Pb2Sn2S3Te (Cm)

The starting structure is that of PbS (Fm-3m), with 1/4 of the S replaced by Te and 1/2 of the Pb replaced by Sn in one ordered arrangement.

How was it computed?
Structure relaxed by HSE06 in our DFT code. Relaxed separately: r2SCAN (our DFT code), the machine-learned potential MACE-MPA-0 and r2SCAN+rVV10 (our DFT code).

Computing times, on virtual CPUs of a shared AMD EPYC server
Method | k-points | One run
HSE06 (our DFT code) | 4×4×2 | 2 min on 1 CPU
r2SCAN (our DFT code) | 7×7×4 | 1.8 min on 1 CPU
r2SCAN+rVV10 (our DFT code) | 7×7×4 | 58 s on 1 CPU
HISS (our DFT code) | 4×4×2 | 99 s on 1 CPU
MACE-MPA-0 | n/a | under 1 s on 1 CPU
One run is the wall time to compute the 8-atom cell from scratch, at fixed geometry with those k-points, plus any analysis of its bands, orbitals and charges, which differs between methods. Semilocal runs correct the energies, forces and stresses of HSE06 (our DFT code) and HISS (our DFT code) for a coarse k-mesh, and a single run's time leaves them out.

Spin-orbit coupling is left out of the properties listed below, though the crystal holds Pb and Te. The formation energy's elemental references include the S8 molecule. The HSE06 k-mesh is coarse, which can put its gap about 0.05 eV off.

Where are the atoms?
The crystal is monoclinic (Cm). Its primitive cell in extended XYZ format, in Å:
8
Lattice="7.1192 -2.1256 -0.0232 7.1192 2.1256 -0.0232 -1.3184 0 7.3916" pbc="T T T"
S 1.27 0 2.654
S 11.853 0 4.486
S 5.064 0 0.711
Sn 6.351 0 3.688
Sn 2.789 0 5.629
Te 7.833 0 6.301
Pb 14.086 0 0.157
Pb 10.213 0 2.035

What does the calculation predict?
Property | HSE06 | r2SCAN | MACE-MPA-0 | r2SCAN+rVV10
Band gap (eV) | 0.61 | 0.47 | n/a | 0.37
Formation energy (eV/atom) | −0.415 | −0.487 | −0.428 | −0.532
Volume per atom (Å³) | 27.95 | 28.06 | 28.62 | 27.22
Harmonic-mean electron mass (m_e) | n/a | 0.154 | n/a | 0.263
Harmonic-mean hole mass (m_e) | n/a | n/a | n/a | 0.11

VdW-DF2 in the program VASP disagrees on the volume per atom, giving 31.93 Å³. PBEsol in our DFT code disagrees on the band gap, giving 0.02 eV.

What is known of its stability?
The polar vibrations of monochalcogenides of Ge, Sn or Pb are sensitive to the pseudopotential, the basis and, with a narrow gap or none, the k-mesh. Under one functional, two programs can differ on them by tens of cm⁻¹, and even on whether the cell is stable, so a difference between methods needn't come from the functional. At 0 K, HSE06 finds no imaginary vibration at the zone centre, though PBEsol in our DFT code finds a vibration that is very soft or unstable.